IrCo2Ni2Si10 (R3m)

This crystal was derived from RuCo2Ni2Si10 (R3m; itself made from CoSi2 by substitution) by replacing Ru by Ir.

Method
The geometry is from r2SCAN (VASP, 450 eV cutoff) under symmetry constraints. Values from PBEsol (VASP) and the machine-learned potential MACE-MPA-0 follow a separate relaxation.

Computing times, on virtual CPUs of a shared Intel Xeon server
Method | k-points | One run
r2SCAN (VASP) | 9×9×9 | 3.9 min on 16 CPUs
PBEsol (VASP) | 9×9×9 | 3.3 min on 6 CPUs
revTPSS (VASP) | 9×9×9 | 12 min on 6 CPUs
MACE-MPA-0 | n/a | under 1 s on 1 CPU
One run is the wall time to compute the 15-atom cell from scratch, at fixed geometry with those k-points, plus any analysis of its bands, orbitals and charges, which differs between methods.

The properties listed below are for a state with no moment on Co or Ni. The density of states is a broadened average over interpolated bands, and can be 20% or more from the value at the Fermi level itself.

Structure
data_IrCo2Ni2Si10
_symmetry_space_group_name_H-M 'R3m'
_symmetry_Int_Tables_number 160
_cell_length_a 3.802
_cell_length_b 3.802
_cell_length_c 47.362
_cell_angle_alpha 90
_cell_angle_beta 90
_cell_angle_gamma 120
loop_
_atom_site_label
_atom_site_fract_x
_atom_site_fract_y
_atom_site_fract_z
Si1 0 0 0.0487
Si2 0 0 0.3492
Si3 0 0 0.4446
Si4 0 0 0.7468
Si5 0 0 0.8525
Si6 0 0 0.1539
Si7 0 0 0.2524
Si8 0 0 0.5532
Si9 0 0 0.6492
Si10 0 0 0.9495
Co1 0 0 0.397
Co2 0 0 0.6011
Ni1 0 0 0.9989
Ni2 0 0 0.2028
Ir1 0 0 0.8003

Properties
Property | r2SCAN | PBEsol | MACE-MPA-0
Formation energy (eV/atom) | −0.433 | −0.543 | −0.444
Volume per atom (Å³) | 13.17 | 13.18 | 13.64
Bulk modulus (GPa) | n/a | n/a | 180
Density of states within 0.4 eV of E_F (states/eV per atom) | 0.20 | 0.23 | n/a

It has no band gap in r2SCAN. The tight-binding model GFN1-xTB disagrees on the volume per atom, giving 15.25 Å³.

Stability
At 0 K, MACE-MPA-0 finds no imaginary vibration in a supercell of 60 atoms.